Relaxed structures: C8H12P4

Hydrostatic pressure was applied to C8H12P4. The atoms and the lattice relaxed at each pressure.

C8H12P4 (P-1), relaxed in rVV10:
{"group": "P-1", "cell": {"a": 5.59, "b": 6.575, "c": 8.301, "alpha": 97.28, "beta": 90.41, "gamma": 105.44}, "sites": [["C", "2i", 0.0662, 0.7354, 0.8898], ["C", "2i", 0.1179, 0.3186, 0.2599], ["C", "2i", 0.2245, 0.1276, 0.2793], ["C", "2i", 0.3169, 0.5074, 0.2475], ["H", "2i", 0.0324, 0.2343, 0.9993], ["H", "2i", 0.0747, 0.9861, 0.2967], ["H", "2i", 0.1506, 0.6056, 0.9031], ["H", "2i", 0.2157, 0.8796, 0.8779], ["H", "2i", 0.3199, 0.0894, 0.1687], ["H", "2i", 0.3582, 0.1639, 0.3833], ["P", "2i", 0.0812, 0.6524, 0.5524], ["P", "2i", 0.4609, 0.293, 0.7644]]}

C8H12P4 (P-1), at 1.5 GPa, relaxed in rVV10:
{"group": "P-1", "cell": {"a": 5.385, "b": 6.331, "c": 7.975, "alpha": 96.19, "beta": 91.07, "gamma": 104.22}, "sites": [["C", "2i", 0.0687, 0.7384, 0.9003], ["C", "2i", 0.1224, 0.3149, 0.2546], ["C", "2i", 0.2377, 0.1177, 0.2758], ["C", "2i", 0.3261, 0.5087, 0.2438], ["H", "2i", 0.0331, 0.2359, 0.9842], ["H", "2i", 0.0863, 0.9712, 0.2938], ["H", "2i", 0.1646, 0.607, 0.913], ["H", "2i", 0.2164, 0.8897, 0.8883], ["H", "2i", 0.3375, 0.0811, 0.1615], ["H", "2i", 0.3758, 0.153, 0.3843], ["P", "2i", 0.083, 0.6562, 0.5526], ["P", "2i", 0.4384, 0.291, 0.7592]]}

C8H12P4 (P-1), at 3 GPa, relaxed in rVV10:
{"group": "P-1", "cell": {"a": 5.261, "b": 6.208, "c": 7.815, "alpha": 95.64, "beta": 91.18, "gamma": 104.14}, "sites": [["C", "2i", 0.0734, 0.7384, 0.9064], ["C", "2i", 0.122, 0.3153, 0.2508], ["C", "2i", 0.2428, 0.1164, 0.2732], ["C", "2i", 0.3287, 0.5138, 0.2411], ["H", "2i", 0.0309, 0.2413, 0.9753], ["H", "2i", 0.0897, 0.9654, 0.29], ["H", "2i", 0.1771, 0.6075, 0.9174], ["H", "2i", 0.22, 0.8955, 0.8954], ["H", "2i", 0.3483, 0.0827, 0.1578], ["H", "2i", 0.3813, 0.1516, 0.385], ["P", "2i", 0.0879, 0.6577, 0.5535], ["P", "2i", 0.431, 0.281, 0.757]]}
